Crystal record: EuCu5Sn (P63/mmc)

The starting structure is that of LaNi5Sn (P63/mmc), with La replaced by Eu, and Ni replaced by Cu.

VASP relaxed the atoms and the lattice in PBE+U, with PBE PAW potentials (Cu, Sn_d, Eu), a 520 eV cutoff, Gaussian smearing of 0.1 eV, U = 6 eV on Eu f and 6×6×1 k-points along the computed cell's own vectors. The spins are collinear and spin–orbit coupling is left out, so no moment has an orbital part. An atom's moment is the part within a sphere round it, so the atoms' moments needn't add up to the cell's. In a test, a search of spin orders like the one below ended with antiparallel spins for three in four known antiferromagnets, and with parallel ones for seven in eight ferromagnets.

Computing times, on virtual CPUs of a shared server
Method | k-points | Work | Runs | Total CPU time
PBE+U (VASP) | 6×6×1 | 1 cell of 28 atoms, relaxed | 7 | 34 h
A total includes any relaxation, mostly from another method's geometry, and further runs for band edges, spin states, other properties or references, whose cells and meshes can differ.

The PBE+U formation energy is against the pure elements, each relaxed by the same method, and has no fitted corrections. In a test on known compounds, such values lay typically 0.05 eV per atom from measured enthalpies, and over 0.18 in one case of ten. It doesn't show whether the crystal is stable against other compounds.

The crystal is hexagonal, P63/mmc (No. 194), with a = 5.136 Å, c = 20.354 Å. These and the sites are of the conventional cell, and the computed one has 28 atoms.

Element | Site | Position | Spin moment in PBE+U (μB)
Cu | 12k | 0.3320, 0.1660, 0.1472 | 0.00
Cu | 4f | 2/3, 1/3, 0.0456 | 0.01
Cu | 2d | 2/3, 1/3, 1/4 | 0.00
Cu | 2b | 0, 0, 1/4 | 0.00
Sn | 4f | 1/3, 2/3, 0.0854 | 0.01
Eu | 2c | 1/3, 2/3, 1/4 | 6.70
Eu | 2a | 0, 0, 0 | −6.72

Net spin moment of the 28-atom cell: PBE+U gives 0.01 μB
Formation energy: PBE+U gives −0.164 eV/atom
Volume: PBE+U gives 16.61 Å³ per atom

In PBE+U the state given has antiparallel spins that cancel, and no gap or one of under 0.1 eV. Its spins started with sizes of 7 μB on Eu. The crystal was first relaxed from a start with parallel spins, and two other patterns of signs were then tried at that geometry. The lower lay 1 meV per atom of Eu below the first state, so it was relaxed in its turn and is the one given. The first had parallel spins, with a net moment of 28.26 μB for this cell. So small a difference leaves the true order open. The relaxation kept the symmetry of the atoms and their starting spins. Any distortions of under 0.02 Å were then averaged out.